Relaxed structures: SiO2

In SiO2, one Si atom in 8 (site 3 of 4) was replaced by B, Al or Sb. All runs used one cell of 24 atoms, in which the atoms and the lattice relaxed.

B substituting for Si (site 3 of 4) in SiO2 (P1), 1 in 8, spin-polarized, relaxed in PBE (VASP):
24
Lattice="3.0778 -3.5594 -5.8415 -3.3035 3.4942 -5.7678 3.269 7.0391 -0.0024" pbc="T T T"
Si 2.349 6.445 -10.063
O 3.493 5.973 -9.006
Si -1.263 2.287 -8.872
O 1.897 2.794 -8.253
O 0.305 4.537 -7.653
O -0.198 2.166 -7.596
B 0.833 3.204 -7.283
O 1.246 3.159 -5.918
O -0.127 9.913 -5.729
Si 0.685 3.042 -4.412
O -0.528 1.939 -4.341
O 4.334 2.01 -4.249
O 2.466 0.062 -4.042
O 5.28 4.492 -3.987
O 0.898 7.032 -3.898
O 0.089 4.469 -3.842
Si 3.077 1.45 -3.393
O 1.9 2.58 -3.4
Si 1.598 8.424 -3.338
Si 0.269 5.818 -2.967
O 3.841 6.012 -2.462
O 2.256 8.063 -1.876
O 1.329 5.578 -1.734
Si 2.651 6.516 -1.482

Al substituting for Si (site 3 of 4) in SiO2 (P1), 1 in 8, spin-polarized, relaxed in PBE (VASP):
24
Lattice="3.0851 -3.5565 -6.1754 -3.4764 3.4507 -6.1602 3.3923 7.0188 0.0659" pbc="T T T"
Si 2.127 6.451 -10.715
O 3.426 5.948 -9.858
Si -1.497 2.198 -9.286
O 2.088 2.617 -8.844
O 0.246 4.606 -8.162
O 5.178 4.594 -8.236
O -0.446 1.895 -8.065
Al 0.872 3.022 -7.669
O 6.002 3.147 -6.129
O 1.384 2.951 -6.034
Si 0.768 2.93 -4.558
O 4.364 1.945 -4.454
O -0.559 1.97 -4.531
O 1.04 6.99 -4.173
O 2.58 -0.053 -4.08
O 0.3 4.427 -4.106
O 5.123 4.442 -3.962
Si 1.576 8.442 -3.604
Si 3.149 1.394 -3.513
O 1.902 2.441 -3.484
Si 0.461 5.765 -3.227
O 0.607 -0.744 -2.415
O 1.504 5.568 -1.968
Si 2.639 6.676 -1.547

Sb substituting for Si (site 3 of 4) in SiO2 (P1), 1 in 8, spin-polarized, relaxed in PBE (VASP):
24
Lattice="2.8471 -3.8296 -6.2699 -3.6745 3.1105 -6.1407 3.4278 7.003 0.5397" pbc="T T T"
Si 1.748 5.946 -10.397
O 0.604 4.833 -10.12
O 3.147 5.579 -9.627
Si -1.908 1.586 -9.335
O 1.746 2.249 -8.841
O -0.953 0.979 -8.142
O -0.329 3.826 -7.786
Sb 0.519 2.112 -7.324
O 5.703 2.867 -5.861
O 1.553 2.946 -5.773
O -0.591 2.009 -4.598
Si 0.803 2.863 -4.313
O 2.513 -0.281 -3.976
O 0.433 4.341 -3.786
O 1.099 6.917 -3.84
O 4.895 4.291 -3.732
Si 2.999 1.093 -3.208
O 1.759 2.159 -3.202
Si 1.556 8.383 -3.244
Si 0.443 5.703 -2.93
O 3.823 6.069 -2.004
O 2.071 8.104 -1.704
O 1.306 5.571 -1.535
Si 2.535 6.605 -1.171
